Relaxed structures: FeRh4

Films of FeRh4 were cut with (001) or (101) faces. Each has the bulk's composition, and bare surfaces. Indices refer to the conventional cell of the ordered crystal (I4/mmm). On the cubic axes of the simpler crystal in which Fe and Rh aren't told apart, (001) is of the type {100} and (101) is of the type {551}. The in-plane lattice was held at the bulk's, and all atoms relaxed.

FeRh4 (I4/mmm), spin-polarized, not the ground state, relaxed in r2SCAN:
{"group": "I4/mmm", "cell": {"a": 2.708, "c": 18.461}, "sites": [["Fe", "2a", 0, 0, 0], ["Rh", "4e", 0, 0, 0.1998], ["Rh", "4e", 0, 0, 0.4041]]}

The (001) surface of FeRh4 (I4/mmm), 9.2 Å film, spin-polarized, not the ground state, relaxed in r2SCAN (doubtful):
5
Lattice="2.7041 0 0 0 2.7041 0 0 0 20.3484" pbc="T T F"
Rh 1.352 1.352 6.525
Rh 0 0 8.369
Fe 1.352 1.352 10.174
Rh 0 0 11.979
Rh 1.352 1.352 13.823

The (001) surface of FeRh4 (I4/mmm), 9.2 Å film, spin-polarized, not the ground state, relaxed in PBEsol:
5
Lattice="2.6621 0 0 0 2.6621 0 0 0 20.3484" pbc="T T F"
Rh 1.331 1.331 6.552
Rh 0 0 8.397
Fe 1.331 1.331 10.174
Rh 0 0 11.951
Rh 1.331 1.331 13.796

The (101) surface of FeRh4 (I4/mmm), 7.9 Å film, spin-polarized, not the ground state, relaxed in r2SCAN (doubtful):
15
Lattice="9.449 -0.016 0 -0.3824 2.677 0 0 0 20.404" pbc="T T F"
Rh 1.303 1.552 6.591
Rh 5.034 2.085 7.122
Fe 8.682 2.606 7.491
Rh 3.223 0.46 8.081
Rh 6.996 0.999 8.523
Rh 0.94 1.5 9.14
Rh 4.704 2.038 9.654
Fe 8.311 2.553 10.202
Rh 2.852 0.407 10.75
Rh 6.615 0.945 11.264
Rh 0.559 1.446 11.881
Rh 4.332 1.985 12.323
Fe 7.94 2.5 12.913
Rh 2.522 0.36 13.282
Rh 6.253 0.893 13.813

The (101) surface of FeRh4 (I4/mmm), 7.9 Å film, spin-polarized, not the ground state, relaxed in PBEsol:
15
Lattice="9.4137 0.0002 0 -0.3764 2.6353 0 0 0 20.404" pbc="T T F"
Rh 1.274 1.527 6.65
Rh 5.024 2.062 7.137
Fe 8.649 2.58 7.677
Rh 3.195 0.456 8.08
Rh 6.941 0.992 8.589
Rh 0.972 1.483 9.184
Rh 4.67 2.012 9.649
Fe 8.284 2.528 10.202
Rh 2.862 0.409 10.755
Rh 6.559 0.937 11.22
Rh 0.59 1.429 11.815
Rh 4.336 1.964 12.324
Fe 7.92 2.476 12.727
Rh 2.508 0.358 13.267
Rh 6.257 0.894 13.754
